Relaxed structures: YCrO3

Films of YCrO3 with (100) faces were cut to different thicknesses. Each has the bulk's composition, and bare surfaces. Indices refer to the conventional cell of the ordered crystal (Pnma). The in-plane lattice was held at the bulk's, and all atoms relaxed.

YCrO3 (Pnma), spin-polarized, not the ground state, relaxed in PBE (VASP):
{"group": "Pnma", "cell": {"a": 5.582, "b": 7.591, "c": 5.268}, "sites": [["Cr", "4a", 0, 0, 0], ["O", "4c", 0.0386, 0.75, 0.1104], ["O", "8d", 0.1973, 0.5564, 0.6923], ["Y", "4c", 0.0694, 0.25, 0.4807]]}

The (100) surface of YCrO3 (Pnma), 5.6 Å film, spin-polarized, not the ground state, relaxed in PBE (VASP):
20
Lattice="7.5913 0 0 0 5.2676 0 0 0 17.993" pbc="T T F"
O 3.939 3.579 6.671
O 7.448 3.579 6.671
Y 1.898 2.809 7.275
O 5.693 0.506 7.437
Cr 3.887 5.144 7.733
Cr 7.5 5.144 7.733
Y 5.693 2.713 7.8
O 1.898 4.833 7.916
O 0.401 1.65 8.591
O 3.395 1.65 8.591
O 4.197 4.284 9.402
O 7.19 4.284 9.402
O 5.693 2.199 10.077
Y 1.898 0.079 10.193
Cr 0.091 2.51 10.26
Cr 3.705 2.51 10.26
O 1.898 3.14 10.556
Y 5.693 0.175 10.718
O 0.144 0.945 11.322
O 3.652 0.945 11.322

The (100) surface of YCrO3 (Pnma), 8.4 Å film, spin-polarized, not the ground state, relaxed in PBE (VASP):
30
Lattice="7.5913 0 0 0 5.2676 0 0 0 20.7838" pbc="T T F"
O 3.962 3.443 6.707
O 7.425 3.443 6.707
O 5.693 0.44 7.336
Y 1.898 2.694 7.343
O 1.898 4.827 7.714
Cr 3.91 5.07 7.651
Cr 7.477 5.07 7.651
Y 5.693 2.589 7.874
O 0.416 1.578 8.71
O 3.38 1.578 8.71
O 4.198 4.269 9.35
O 7.189 4.269 9.35
Y 1.898 0.142 9.949
O 5.693 2.048 10.188
Cr 0 2.634 10.392
Cr 3.796 2.634 10.392
O 1.898 3.22 10.595
Y 5.693 5.126 10.835
O 0.402 0.998 11.434
O 3.393 0.998 11.434
O 4.212 3.69 12.074
O 7.175 3.69 12.074
Y 1.898 2.678 12.909
Cr 0.115 0.197 13.133
Cr 3.681 0.197 13.133
O 5.693 0.44 13.07
Y 5.693 2.574 13.441
O 1.898 4.827 13.448
O 0.167 1.825 14.077
O 3.629 1.825 14.077

The (100) surface of YCrO3 (Pnma), 11.2 Å film, spin-polarized, not the ground state, relaxed in PBE (VASP):
40
Lattice="7.5913 0 0 0 5.2676 0 0 0 23.5747" pbc="T T F"
O 3.952 3.485 6.71
O 7.435 3.485 6.71
O 5.693 0.473 7.325
Y 1.898 2.746 7.362
O 1.898 4.879 7.725
Cr 3.908 5.111 7.664
Cr 7.479 5.111 7.664
Y 5.693 2.626 7.833
O 0.412 1.61 8.71
O 3.383 1.61 8.71
O 4.201 4.324 9.37
O 7.186 4.324 9.37
Y 1.898 0.189 9.98
O 5.693 2.079 10.115
Cr 3.813 2.654 10.361
Cr 7.574 2.654 10.361
O 1.898 3.247 10.522
Y 5.693 5.222 10.84
O 0.424 1.057 11.5
O 3.372 1.057 11.5
O 4.22 3.691 12.075
O 7.167 3.691 12.075
Y 1.898 2.588 12.734
O 5.693 0.613 13.053
Cr 0.017 0.02 13.213
Cr 3.778 0.02 13.213
O 1.898 4.712 13.46
Y 5.693 2.823 13.595
O 0.405 1.69 14.205
O 3.391 1.69 14.205
O 4.208 4.244 14.864
O 7.179 4.244 14.864
Y 1.898 5.26 15.741
O 5.693 2.245 15.849
Cr 0.112 2.477 15.91
Cr 3.683 2.477 15.91
Y 5.693 0.112 16.213
O 1.898 3.107 16.25
O 0.156 0.851 16.865
O 3.639 0.851 16.865
